Relaxed structures: GaPO4

A uniaxial stress strained GaPO4 along [110]. Positive strain is tensile. The atoms and the rest of the lattice relaxed, so that the only stress is the imposed one.

GaPO4 (I-4), relaxed in LDA (SIESTA):
{"group": "I-4", "cell": {"a": 4.629, "c": 7.45}, "sites": [["Ga", "2c", 0, 0.5, 0.25], ["O", "8g", 0.1689, 0.7808, 0.1151], ["P", "2a", 0, 0, 0]]}

GaPO4 (I-4), +1.2% uniaxial strain along [110], relaxed in r2SCAN (VASP):
{"group": "C2", "cell": {"a": 6.96, "b": 7.394, "c": 4.945, "beta": 134.69}, "sites": [["Ga", "2b", 0, 0.7505, 0.5], ["O", "4c", 0.1331, 0.8843, 0.9122], ["O", "4c", 0.2192, 0.1154, 0.3511], ["P", "2a", 0, 0.0001, 0]]}

GaPO4 (I-4), +1.2% uniaxial strain along [110], relaxed in PBEsol (VASP):
{"group": "C2", "cell": {"a": 6.985, "b": 7.391, "c": 4.964, "beta": 134.68}, "sites": [["Ga", "2b", 0, 0.7506, 0.5], ["O", "4c", 0.1336, 0.8839, 0.9113], ["O", "4c", 0.2205, 0.1158, 0.3527], ["P", "2a", 0, 0.0001, 0]]}

GaPO4 (I-4), +2.4% uniaxial strain along [110], relaxed in r2SCAN (VASP):
{"group": "C2", "cell": {"a": 6.965, "b": 7.355, "c": 4.976, "beta": 134.36}, "sites": [["Ga", "2b", 0, 0.7511, 0.5], ["O", "4c", 0.1313, 0.8837, 0.9098], ["O", "4c", 0.2181, 0.1157, 0.3469], ["P", "2a", 0, 0.0002, 0]]}

GaPO4 (I-4), +2.4% uniaxial strain along [110], relaxed in PBEsol (VASP):
{"group": "C2", "cell": {"a": 6.99, "b": 7.356, "c": 4.995, "beta": 134.35}, "sites": [["Ga", "2b", 0, 0.7511, 0.5], ["O", "4c", 0.1316, 0.8834, 0.9086], ["O", "4c", 0.2195, 0.116, 0.3485], ["P", "2a", 0, 0.0002, 0]]}

GaPO4 (I-4), +2.4% uniaxial strain along [110], relaxed in LDA (SIESTA):
{"group": "C2", "cell": {"a": 6.574, "b": 7.353, "c": 4.693, "beta": 134.43}, "sites": [["Ga", "2b", 0, 0.7487, 0.5], ["O", "4c", 0.1633, 0.8844, 0.3801], ["O", "4c", 0.2205, 0.1163, 0.055], ["P", "2a", 0, 0.9999, 0]]}

GaPO4 (I-4), +3.6% uniaxial strain along [110], relaxed in r2SCAN (VASP):
{"group": "C2", "cell": {"a": 6.972, "b": 7.318, "c": 5.007, "beta": 134.04}, "sites": [["Ga", "2b", 0, 0.7516, 0.5], ["O", "4c", 0.1294, 0.8831, 0.9072], ["O", "4c", 0.2172, 0.1159, 0.3428], ["P", "2a", 0, 0.0003, 0]]}

GaPO4 (I-4), +3.6% uniaxial strain along [110], relaxed in PBEsol (VASP):
{"group": "C2", "cell": {"a": 6.995, "b": 7.321, "c": 5.025, "beta": 134.02}, "sites": [["Ga", "2b", 0, 0.7517, 0.5], ["O", "4c", 0.1296, 0.8828, 0.906], ["O", "4c", 0.2185, 0.1162, 0.3444], ["P", "2a", 0, 0.0003, 0]]}

GaPO4 (I-4), +3.6% uniaxial strain along [110], relaxed in LDA (SIESTA):
{"group": "C2", "cell": {"a": 6.588, "b": 7.305, "c": 4.725, "beta": 134.14}, "sites": [["Ga", "2b", 0, 0.748, 0.5], ["O", "4c", 0.1605, 0.8841, 0.3763], ["O", "4c", 0.2212, 0.117, 0.0574], ["P", "2a", 0, 0.9998, 0]]}

GaPO4 (I-4), +3.6% uniaxial strain along [110], other dimensions held, relaxed in r2SCAN (VASP):
{"group": "C2", "cell": {"a": 6.948, "b": 7.43, "c": 5.003, "beta": 133.99}, "sites": [["Ga", "2b", 0, 0.7518, 0.5], ["O", "4c", 0.127, 0.8842, 0.9033], ["O", "4c", 0.2183, 0.1148, 0.341], ["P", "2a", 0, 0.0002, 0]]}

GaPO4 (I-4), +3.6% uniaxial strain along [110], other dimensions held, relaxed in PBEsol (VASP):
{"group": "C2", "cell": {"a": 6.977, "b": 7.428, "c": 5.023, "beta": 133.99}, "sites": [["Ga", "2b", 0, 0.752, 0.5], ["O", "4c", 0.1272, 0.8838, 0.9023], ["O", "4c", 0.2197, 0.1151, 0.3426], ["P", "2a", 0, 0.0003, 0]]}

GaPO4 (I-4), +3.6% uniaxial strain along [110], other dimensions held, relaxed in LDA (SIESTA):
{"group": "C2", "cell": {"a": 6.546, "b": 7.451, "c": 4.713, "beta": 133.99}, "sites": [["Ga", "2b", 0, 0.7522, 0.5], ["O", "4c", 0.1617, 0.8843, 0.9381], ["O", "4c", 0.2169, 0.1145, 0.3746], ["P", "2a", 0, 0.0003, 0]]}
